Relaxed structures: Sn2GeSi7

Shear strain was applied to Sn2GeSi7 between [001] and [100]. The strain is the decrease of the right angle between them, in hundredths of a radian. Indices refer to the conventional cell of the ordered crystal (Imm2). On the tetragonal axes of the simpler crystal in which Si and Sn aren't told apart, [001] is of the type <001> and [100] is of the type <100>. Only the atoms relaxed in the strained cells.

Sn2GeSi7 (Imm2), relaxed in MS2 (VASP):
{"group": "Imm2", "cell": {"a": 3.999, "b": 4.007, "c": 28.571}, "sites": [["Ge", "2b", 0, 0.5, 0.2523], ["Si", "2a", 0, 0, 0.0937], ["Si", "2a", 0, 0, 0.2992], ["Si", "2a", 0, 0, 0.5018], ["Si", "2a", 0, 0, 0.9106], ["Si", "2b", 0, 0.5, 0.0478], ["Si", "2b", 0, 0.5, 0.4559], ["Si", "2b", 0, 0.5, 0.6391], ["Sn", "2a", 0, 0, 0.6948], ["Sn", "2b", 0, 0.5, 0.8548]]}

Sn2GeSi7 (Imm2), relaxed in LDA (CP2K):
{"group": "Imm2", "cell": {"a": 3.964, "b": 3.972, "c": 28.086}, "sites": [["Ge", "2b", 0, 0.5, 0.2522], ["Si", "2a", 0, 0, 0.0942], ["Si", "2a", 0, 0, 0.2992], ["Si", "2a", 0, 0, 0.5017], ["Si", "2a", 0, 0, 0.9096], ["Si", "2b", 0, 0.5, 0.048], ["Si", "2b", 0, 0.5, 0.4555], ["Si", "2b", 0, 0.5, 0.6401], ["Sn", "2a", 0, 0, 0.6952], ["Sn", "2b", 0, 0.5, 0.8544]]}

Sn2GeSi7 (Imm2), +1.5% shear strain between [001] and [100], relaxed in r2SCAN (VASP):
{"group": "Cm", "cell": {"a": 28.763, "b": 4.012, "c": 4.01, "beta": 97.15}, "sites": [["Ge", "2a", 0.2476, 0, 0.7483], ["Si", "2a", 0.0443, 0, 0.5427], ["Si", "2a", 0.0898, 0, 0.0858], ["Si", "2a", 0.2008, 0.5, 0.7001], ["Si", "2a", 0.3605, 0.5, 0.3646], ["Si", "2a", 0.406, 0.5, 0.9078], ["Si", "2a", 0.4522, 0, 0.9535], ["Si", "2a", 0.4982, 0, 0.4969], ["Sn", "2a", 0.1454, 0.5, 0.1481], ["Sn", "2a", 0.3051, 0, 0.3022]]}

Sn2GeSi7 (Imm2), +1.5% shear strain between [001] and [100], relaxed in PBEsol (VASP):
{"group": "Cm", "cell": {"a": 28.606, "b": 4.023, "c": 3.995, "beta": 97.17}, "sites": [["Ge", "2a", 0.2474, 0, 0.7476], ["Si", "2a", 0.0437, 0, 0.5419], ["Si", "2a", 0.0894, 0, 0.0848], ["Si", "2a", 0.2009, 0.5, 0.7001], ["Si", "2a", 0.361, 0.5, 0.366], ["Si", "2a", 0.4067, 0.5, 0.909], ["Si", "2a", 0.4522, 0, 0.954], ["Si", "2a", 0.4982, 0, 0.4968], ["Sn", "2a", 0.1447, 0.5, 0.1478], ["Sn", "2a", 0.3058, 0, 0.302]]}

Sn2GeSi7 (Imm2), +1.5% shear strain between [001] and [100], relaxed in LDA (CP2K):
{"group": "Cm", "cell": {"a": 28.318, "b": 3.971, "c": 3.965, "beta": 97.19}, "sites": [["Ge", "2a", 0.2478, 0, 0.7478], ["Si", "2a", 0.0446, 0, 0.5428], ["Si", "2a", 0.0904, 0, 0.0861], ["Si", "2a", 0.2008, 0.5, 0.7006], ["Si", "2a", 0.3598, 0.5, 0.3643], ["Si", "2a", 0.4058, 0.5, 0.9078], ["Si", "2a", 0.452, 0, 0.9536], ["Si", "2a", 0.4983, 0, 0.4969], ["Sn", "2a", 0.1456, 0.5, 0.1489], ["Sn", "2a", 0.3048, 0, 0.3013]]}

Sn2GeSi7 (Imm2), +3% shear strain between [001] and [100], relaxed in r2SCAN (VASP):
{"group": "Cm", "cell": {"a": 28.706, "b": 4.012, "c": 4.01, "beta": 96.31}, "sites": [["Ge", "2a", 0.2476, 0, 0.7488], ["Si", "2a", 0.0443, 0, 0.5413], ["Si", "2a", 0.0898, 0, 0.082], ["Si", "2a", 0.2008, 0.5, 0.6994], ["Si", "2a", 0.3605, 0.5, 0.3685], ["Si", "2a", 0.4061, 0.5, 0.9094], ["Si", "2a", 0.4522, 0, 0.9549], ["Si", "2a", 0.4982, 0, 0.4956], ["Sn", "2a", 0.1453, 0.5, 0.1507], ["Sn", "2a", 0.3052, 0, 0.2993]]}

Sn2GeSi7 (Imm2), +3% shear strain between [001] and [100], relaxed in PBEsol (VASP):
{"group": "Cm", "cell": {"a": 28.549, "b": 4.023, "c": 3.995, "beta": 96.32}, "sites": [["Ge", "2a", 0.2474, 0, 0.7483], ["Si", "2a", 0.0438, 0, 0.54], ["Si", "2a", 0.0894, 0, 0.0803], ["Si", "2a", 0.2009, 0.5, 0.6993], ["Si", "2a", 0.361, 0.5, 0.3706], ["Si", "2a", 0.4067, 0.5, 0.911], ["Si", "2a", 0.4522, 0, 0.9555], ["Si", "2a", 0.4982, 0, 0.4953], ["Sn", "2a", 0.1447, 0.5, 0.1507], ["Sn", "2a", 0.3058, 0, 0.2989]]}

Sn2GeSi7 (Imm2), +3% shear strain between [001] and [100], relaxed in LDA (CP2K):
{"group": "Cm", "cell": {"a": 28.261, "b": 3.971, "c": 3.965, "beta": 96.34}, "sites": [["Ge", "2a", 0.2478, 0, 0.7485], ["Si", "2a", 0.0446, 0, 0.5415], ["Si", "2a", 0.0905, 0, 0.0823], ["Si", "2a", 0.2008, 0.5, 0.6998], ["Si", "2a", 0.3598, 0.5, 0.3682], ["Si", "2a", 0.4058, 0.5, 0.9092], ["Si", "2a", 0.452, 0, 0.955], ["Si", "2a", 0.4983, 0, 0.4956], ["Sn", "2a", 0.1456, 0.5, 0.1513], ["Sn", "2a", 0.3049, 0, 0.2986]]}

Sn2GeSi7 (Imm2), +4.5% shear strain between [001] and [100], relaxed in r2SCAN (VASP):
{"group": "Cm", "cell": {"a": 28.65, "b": 4.012, "c": 4.011, "beta": 95.46}, "sites": [["Ge", "2a", 0.2476, 0, 0.7495], ["Si", "2a", 0.0443, 0, 0.54], ["Si", "2a", 0.0898, 0, 0.0784], ["Si", "2a", 0.2008, 0.5, 0.6984], ["Si", "2a", 0.3605, 0.5, 0.3724], ["Si", "2a", 0.4061, 0.5, 0.911], ["Si", "2a", 0.4521, 0, 0.9563], ["Si", "2a", 0.4982, 0, 0.4944], ["Sn", "2a", 0.1453, 0.5, 0.1531], ["Sn", "2a", 0.3052, 0, 0.2966]]}

Sn2GeSi7 (Imm2), +4.5% shear strain between [001] and [100], relaxed in PBEsol (VASP):
{"group": "Cm", "cell": {"a": 28.493, "b": 4.023, "c": 3.996, "beta": 95.48}, "sites": [["Ge", "2a", 0.2474, 0, 0.7493], ["Si", "2a", 0.0438, 0, 0.5385], ["Si", "2a", 0.0895, 0, 0.076], ["Si", "2a", 0.2009, 0.5, 0.6984], ["Si", "2a", 0.3609, 0.5, 0.375], ["Si", "2a", 0.4066, 0.5, 0.9127], ["Si", "2a", 0.4522, 0, 0.9569], ["Si", "2a", 0.4982, 0, 0.4938], ["Sn", "2a", 0.1446, 0.5, 0.1535], ["Sn", "2a", 0.3059, 0, 0.2961]]}

Sn2GeSi7 (Imm2), +4.5% shear strain between [001] and [100], relaxed in MS2 (VASP):
{"group": "Cm", "cell": {"a": 28.676, "b": 4.007, "c": 4.0, "beta": 95.43}, "sites": [["Ge", "2a", 0.2477, 0, 0.7488], ["Si", "2a", 0.0441, 0, 0.5386], ["Si", "2a", 0.0894, 0, 0.0765], ["Si", "2a", 0.2009, 0.5, 0.6983], ["Si", "2a", 0.3608, 0.5, 0.3748], ["Si", "2a", 0.4063, 0.5, 0.9129], ["Si", "2a", 0.4522, 0, 0.9568], ["Si", "2a", 0.4982, 0, 0.4945], ["Sn", "2a", 0.1451, 0.5, 0.1531], ["Sn", "2a", 0.3054, 0, 0.2957]]}

Sn2GeSi7 (Imm2), +4.5% shear strain between [001] and [100], relaxed in LDA (CP2K):
{"group": "Cm", "cell": {"a": 28.206, "b": 3.971, "c": 3.965, "beta": 95.5}, "sites": [["Ge", "2a", 0.2478, 0, 0.7493], ["Si", "2a", 0.0446, 0, 0.5404], ["Si", "2a", 0.0905, 0, 0.0788], ["Si", "2a", 0.2008, 0.5, 0.6987], ["Si", "2a", 0.3598, 0.5, 0.3719], ["Si", "2a", 0.4058, 0.5, 0.9104], ["Si", "2a", 0.452, 0, 0.9564], ["Si", "2a", 0.4984, 0, 0.4942], ["Sn", "2a", 0.1455, 0.5, 0.1536], ["Sn", "2a", 0.305, 0, 0.2962]]}
